Crystal record: YFe4Al8 (I4/mmm)

The starting structure is Materials Project mp-4656.

Method
VASP relaxed the atoms and the lattice in PBE, with PBE PAW potentials (Al, Fe_pv, Y_sv), a 520 eV cutoff, Gaussian smearing of 0.1 eV and 6×6×6 k-points along the computed cell's own vectors. The spins are collinear and spin–orbit coupling is left out, so no moment has an orbital part. An atom's moment is the part within a sphere round it, so the atoms' moments needn't add up to the cell's. In a test, such moments on V to Ni lay typically 0.2 to 0.4 μB from measured ordered moments. In a test, a search of spin orders like the one below ended with antiparallel spins for three in four known antiferromagnets, and with parallel ones for seven in eight ferromagnets.

Computing times, on virtual CPUs of a shared Intel Xeon server
Method | k-points | Work | Runs | Total CPU time
PBE (VASP) | 6×6×6 | 1 cell of 13 atoms, relaxed | 6 | 2.9 h
A total includes any relaxation, mostly from another method's geometry, and further runs for band edges, spin states, other properties or references, whose cells and meshes can differ.

The PBE formation energy is against the pure elements, each relaxed by the same method, and has no fitted corrections. In a test on known compounds, such values lay typically 0.05 eV per atom from measured enthalpies, and over 0.18 in one case of ten. It doesn't show whether the crystal is stable against other compounds.

Results
Net spin moment of the 13-atom cell: PBE gives 5.35 μB
Formation energy: PBE gives −0.432 eV/atom
Volume: PBE gives 14.62 Å³ per atom

In PBE the state given has parallel spins, and no gap or one of under 0.1 eV. Its spins started with sizes of 3 μB on Fe. The crystal was first relaxed from a start with parallel spins, and two other patterns of signs were then tried at that geometry. The first state is the one given. The nearest other had antiparallel spins that cancel, and lay 4 meV per atom of Fe above it. So small a difference leaves the true order open. The relaxation kept the symmetry of the atoms and their starting spins. Any distortions of under 0.02 Å were then averaged out.

Structure
The crystal is tetragonal (I4/mmm). Its 13-atom cell in JSON:
{"lattice_angstrom": [[-4.3492, 4.3492, 2.5114], [4.3492, -4.3492, 2.5114], [4.3492, 4.3492, -2.5114]], "species": ["Al", "Al", "Al", "Al", "Al", "Al", "Al", "Al", "Fe", "Fe", "Fe", "Fe", "Y"], "fractional": [[0.0, 0.3404, 0.3404], [0.3404, 0.0, 0.3404], [0.6596, 0.0, 0.6596], [0.0, 0.6596, 0.6596], [0.5, 0.2789, 0.7789], [0.2789, 0.5, 0.7789], [0.7211, 0.5, 0.2211], [0.5, 0.7211, 0.2211], [0.5, 0.5, 0.5], [0.5, 0.0, 0.0], [0.0, 0.5, 0.0], [0.0, 0.0, 0.5], [0.0, 0.0, 0.0]]}

Spin moments in μB, in the same order of atoms:
PBE: −0.02 −0.02 −0.02 −0.02 −0.02 −0.02 −0.02 −0.02 1.47 1.47 1.47 1.47 −0.10

Experiment
The measured lattice constant a is 8.7561 Å (Salamakha et al., 2000), while PBE gives 8.698 Å. The measured lattice constant c is 5.0446 Å (Salamakha et al., 2000), while PBE gives 5.023 Å.